Relaxed structures: Li2MnF6

In Li2MnF6, the spins of the Mn atoms were started parallel, alternating in sign from one plane of Mn to the next, or absent. The atoms, the lattice and the sizes of the moments relaxed in each state.

Li2MnF6 (P-31c), spins ferromagnetic, relaxed in PBE (VASP):
{"group": "P-31c", "cell": {"a": 4.999, "c": 9.016}, "sites": [["F", "12i", 0.0286, 0.3646, 0.6354], ["Li", "2b", 0, 0, 0], ["Li", "2c", "1/3", "2/3", 0.25], ["Mn", "2d", "1/3", "2/3", 0.75]]}

Li2MnF6 (P-31c), spins alternating (0001) planes, relaxed in PBE (VASP):
{"group": "P-31c", "cell": {"a": 4.999, "c": 9.017}, "sites": [["F", "12i", 0.0286, 0.3645, 0.6354], ["Li", "2b", 0, 0, 0], ["Li", "2c", "1/3", "2/3", 0.25], ["Mn", "2d", "1/3", "2/3", 0.75]]}

Li2MnF6 (P-31c), no spin, relaxed in PBE (VASP):
{"group": "P-31c", "cell": {"a": 4.979, "c": 8.949}, "sites": [["F", "12i", 0.0288, 0.3632, 0.6348], ["Li", "2b", 0, 0, 0], ["Li", "2c", "1/3", "2/3", 0.25], ["Mn", "2d", "1/3", "2/3", 0.75]]}
